Relaxed structures: PbO2

In PbO2, one Pb atom in 8 was replaced by Sc or Fe. All runs used one cell of 24 atoms, in which the atoms and the lattice relaxed.

Sc substituting for Pb in PbO2 (Pbcn), 1 in 8, spin-polarized, relaxed in r2SCAN:
24
Lattice="-5.0145 0 -5.5306 4.9042 0 -5.4294 4.9594 -6.0092 0.0506" pbc="T T T"
Pb 2.383 -4.114 -9.565
Pb -0.113 -1 -9.571
O 3.82 -5.326 -8.577
O 3.526 -2.378 -8.627
O 1.227 -3.594 -7.804
O 0.911 -0.651 -7.605
Sc 4.89 -4.859 -6.799
Pb 2.441 -1.999 -6.809
O -1.049 -0.651 -6.095
O 3.546 -3.652 -5.881
O -1.364 -3.594 -5.896
O 3.718 -0.58 -5.827
O 1.19 -5.475 -5.088
O 5.96 -5.326 -5.022
O 1.263 -2.408 -5.043
O 6.255 -2.378 -4.972
Pb 2.438 -4.027 -4.085
Pb -0.025 -1 -4.129
O 3.686 -5.475 -3.081
O 3.614 -2.408 -3.126
O 1.331 -3.652 -2.288
O 1.159 -0.58 -2.342
Pb 2.435 -1.999 -1.36
Pb 4.946 -4.984 -1.319

Sc substituting for Pb in PbO2 (Pbcn), 1 in 8, spin-polarized, relaxed in PBEsol:
24
Lattice="-5.0259 0 -5.5054 4.9561 0 -5.4416 4.991 -5.9581 0.0319" pbc="T T T"
Pb 2.434 -4.117 -9.563
Pb -0.046 -1.029 -9.545
O 3.882 -5.317 -8.561
O 3.608 -2.416 -8.604
O 1.245 -3.532 -7.829
O 1.042 -0.568 -7.667
Sc 4.947 -4.818 -6.81
Pb 2.485 -1.95 -6.82
O -1.129 -0.568 -6.016
O 3.6 -3.606 -5.882
O -1.332 -3.532 -5.855
O 3.764 -0.545 -5.803
O 1.235 -5.453 -5.105
O 6.012 -5.317 -5.059
O 1.275 -2.41 -5.075
O 6.287 -2.416 -5.015
Pb 2.469 -3.993 -4.089
Pb -0.042 -1.029 -4.139
O 3.704 -5.453 -3.074
O 3.664 -2.41 -3.103
O 1.174 -0.545 -2.376
O 1.338 -3.606 -2.296
Pb 2.454 -1.95 -1.358
Pb 4.982 -4.919 -1.336

Sc substituting for Pb in PbO2 (Pbcn), 1 in 8, spin-polarized, relaxed in r2SCAN+rVV10:
24
Lattice="-5.0032 0 -5.5066 4.8984 0 -5.4106 4.9508 -5.9732 0.048" pbc="T T T"
Pb 2.384 -4.104 -9.529
Pb -0.103 -1.008 -9.534
O 3.531 -2.38 -8.589
O 3.82 -5.304 -8.543
O 1.223 -3.559 -7.781
O 0.921 -0.634 -7.58
Sc 4.885 -4.818 -6.775
Pb 2.441 -1.974 -6.785
O -1.052 -0.634 -6.066
O -1.354 -3.559 -5.865
O 3.547 -3.616 -5.854
O 3.709 -0.561 -5.797
O 1.204 -5.459 -5.079
O 5.951 -5.304 -5.007
O 1.255 -2.407 -5.032
O 6.24 -2.38 -4.962
Pb 2.436 -4.011 -4.07
Pb -0.028 -1.008 -4.113
O 3.668 -5.459 -3.061
O 3.617 -2.407 -3.108
O 1.325 -3.616 -2.286
O 1.164 -0.561 -2.343
Pb 2.431 -1.974 -1.355
Pb 4.938 -4.94 -1.317

Fe substituting for Pb in PbO2 (Pbcn), 1 in 8, spin-polarized, relaxed in PBEsol (doubtful):
24
Lattice="-5.0682 0 -5.4708 4.8911 0 -5.309 4.9796 -5.8609 0.0809" pbc="T T T"
Pb 2.335 -4.08 -9.392
Pb -0.14 -1.03 -9.292
O 3.518 -2.354 -8.491
O 3.824 -5.214 -8.174
O 1.173 -3.39 -7.697
O 0.973 -0.452 -7.541
O 5.988 -3.691 -7.429
Fe 4.869 -4.894 -6.656
Pb 2.476 -1.832 -6.721
O 3.75 -3.691 -5.884
O -1.194 -0.452 -5.934
O -1.395 -3.39 -5.778
O 3.673 -0.476 -5.552
O 5.914 -5.214 -5.139
O 1.136 -5.376 -5.047
O 1.325 -2.443 -4.995
O 6.22 -2.354 -4.822
Pb -0.082 -1.03 -4.182
Pb 2.423 -4.058 -4.002
O 3.711 -5.376 -2.957
O 3.521 -2.443 -3.009
O 1.174 -0.476 -2.452
Pb 4.958 -4.782 -1.267
Pb 2.371 -1.832 -1.283

Fe substituting for Pb in PbO2 (Pbcn), 1 in 8, spin-polarized, relaxed in r2SCAN+rVV10:
24
Lattice="-5.05 0 -5.5198 4.835 0 -5.3212 4.9425 -5.8084 0.0993" pbc="T T T"
Pb 2.283 -4.039 -9.436
Pb -0.192 -1.004 -9.372
O 3.448 -2.322 -8.544
O 3.672 -5.203 -8.347
O 1.132 -3.371 -7.73
O 0.933 -0.451 -7.597
Pb 2.413 -1.825 -6.765
Fe 4.808 -4.823 -6.676
O -1.202 -0.451 -5.954
O 3.666 -3.621 -5.896
O -1.4 -3.371 -5.821
O 3.666 -0.534 -5.65
O 1.105 -5.3 -5.062
O 5.944 -5.203 -5.005
O 1.297 -2.407 -5.017
O 6.168 -2.322 -4.809
Pb -0.077 -1.004 -4.179
Pb 2.391 -4.005 -4.016
O 3.676 -5.3 -2.97
O 3.484 -2.407 -3.015
O 1.115 -0.534 -2.382
O 1.115 -3.621 -2.136
Pb 4.916 -4.757 -1.256
Pb 2.368 -1.825 -1.266
